Computed properties of YScCl6 (P-6)

YScCl6 was built from EuLuCl6 (Pm; itself made from EuCl3 by substitution) by replacing Eu by Y, then replacing Lu by Sc.

The geometry is from PBEsol (VASP, 500 eV cutoff) under symmetry constraints. Values from the machine-learned potential PET-OMat-S+D3(BJ) and rSCAN (VASP) follow a separate relaxation.

Computing times, on virtual CPUs of a shared server
Method | k-points | Work | Runs | Total CPU time
PBEsol (VASP) | 4×4×6 | 5 cells of 8 atoms, relaxed, some with phonons and permittivity | 81 | 4.5 h
rSCAN (VASP) | 4×4×6 | 5 cells of 8 atoms, relaxed | 57 | 7 h
PET-OMat-S+D3(BJ) | n/a | 5 cells of 8 atoms, relaxed, some with phonons and elastic constants | 129 | 0.5 min
This crystal was computed as one of a series. A total includes any relaxation, mostly from another method's geometry, and further runs for band edges, spin states, other properties or references, whose cells and meshes can differ.

The cell's proportions changed by 23% as it relaxed.

The crystal is hexagonal (P-6). Its primitive cell in POSCAR format:
YScCl6
1.0
8.2364 0 -0.017
-4.1035 0 7.1415
0 -3.492 0
Cl Y Sc
6 1 1
Direct
0.701 0.5718 0
0.4282 0.1292 0
0.125 0.7199 0.5
0.2801 0.4051 0.5
0.5949 0.875 0.5
0.8708 0.299 0
0.3333 0.6667 0
0.6667 0.3333 0.5

Sc has 6 Cl at 2.54 Å.

Property | Method and value
Band gap (eV) | PBEsol gives 3.01, rSCAN gives 3.53
Formation energy (eV/atom) | PBEsol gives −2.199, PET-OMat-S+D3(BJ) gives −2.441, rSCAN gives −2.440
Volume per atom (Å³) | PBEsol gives 25.64, PET-OMat-S+D3(BJ) gives 25.58, rSCAN gives 27.65
Mean static permittivity | PBEsol gives 7.8
Harmonic-mean electron mass (m_e) | PBEsol gives 1.881, rSCAN gives 2.041
Mean electronic permittivity | PBEsol gives 3.62
Highest TO phonon at Γ (cm⁻¹) | PBEsol gives 313, PET-OMat-S+D3(BJ) gives 306

In PBEsol the gap is nearly direct; the valence edge is mainly Cl p; the conduction edge is mainly Sc d.

At 0 K, PBEsol finds no imaginary vibration at the zone centre, though PET-OMat-S+D3(BJ) finds almost no stiffness against one strain.